Relaxed structures: SnSe2

In SnSe2, every Sn atom was replaced by Ge, Hf, Ta or Pt. Each began in the structure of SnSe2, and the atoms and the lattice relaxed within its symmetry.

HfSe2 (P-3m1), relaxed in rVV10:
{"group": "P-3m1", "cell": {"a": 3.794, "c": 6.201}, "sites": [["Hf", "1a", 0, 0, 0], ["Se", "2d", "1/3", "2/3", 0.2561]]}

TaSe2 (P-3m1), relaxed in rVV10:
{"group": "P-3m1", "cell": {"a": 3.53, "c": 6.332}, "sites": [["Se", "2d", "1/3", "2/3", 0.2634], ["Ta", "1a", 0, 0, 0]]}

GeSe2 (P-3m1), held on the lattice of SnSe2, relaxed in rVV10:
{"group": "P-3m1", "cell": {"a": 3.935, "c": 6.048}, "sites": [["Ge", "1a", 0, 0, 0], ["Se", "2d", "1/3", "2/3", 0.2484]]}
